Computed properties of Cs4SO3 (P3m1)

This crystal was derived from LiO (P63/mmc) by replacing 25% of the O by S in an ordered pattern, then replacing Li by Cs.

We optimised the atoms and lattice with plane-wave PBE in VASP, keeping the symmetry. We then ran the hybrid HSE06 (VASP) on the result. For comparison we relaxed it with r2SCAN (VASP).

Computing times, on virtual CPUs of a shared server
Method | k-points | Work | Runs | Total CPU time
PBE (VASP) | 7×7×3 or 9×9×3 | 4 cells of 8 atoms, relaxed, some with phonons, elastic constants and permittivity | 157 | 7.8 h
r2SCAN (VASP) | 7×7×3 or 9×9×3 | 4 cells of 8 atoms, relaxed, some with phonons and elastic constants | 114 | 13 h
HSE06 (VASP) | 4×4×2 or 5×5×2 | 4 cells of 8 atoms, fixed geometry | 4 | 62 min
This crystal was computed as one of a series. A total includes any relaxation, mostly from another method's geometry, and further runs for band edges, spin states, other properties or references, whose cells and meshes can differ.

A machine-learned potential finds that this structure, once disturbed, distorts and gains at least 37 meV per atom. The formation energy's elemental references include the S8 molecule.

data_Cs4SO3
_symmetry_space_group_name_H-M 'P3m1'
_symmetry_Int_Tables_number 156
_cell_length_a 5.077
_cell_length_b 5.077
_cell_length_c 10.997
_cell_angle_alpha 90
_cell_angle_beta 90
_cell_angle_gamma 120
loop_
_atom_site_label
_atom_site_fract_x
_atom_site_fract_y
_atom_site_fract_z
Cs1 0 0 0.0299
Cs2 0 0 0.4996
Cs3 0.3333 0.6667 0.2481
Cs4 0.6667 0.3333 0.8031
S1 0.3333 0.6667 0.6701
O1 0.6667 0.3333 0.1426
O2 0.6667 0.3333 0.2815
O3 0.3333 0.6667 0.8252

Property | Method and value
Band gap (eV) | PBE gives 1.26, HSE06 gives 2.64, r2SCAN gives 1.77
Formation energy (eV/atom) | PBE gives −0.976
Volume per atom (Å³) | PBE gives 30.69, r2SCAN gives 28.63
Harmonic-mean electron mass (m_e) | PBE gives 0.854
Mean electronic permittivity | PBE gives 3.32

In PBE the gap is indirect; the valence edge is mainly O p. The machine-learned potential SevenNet-l3i5+D3(BJ) has no result, as it relaxes the crystal to another structure.

At 0 K, PBE finds it unstable against strain.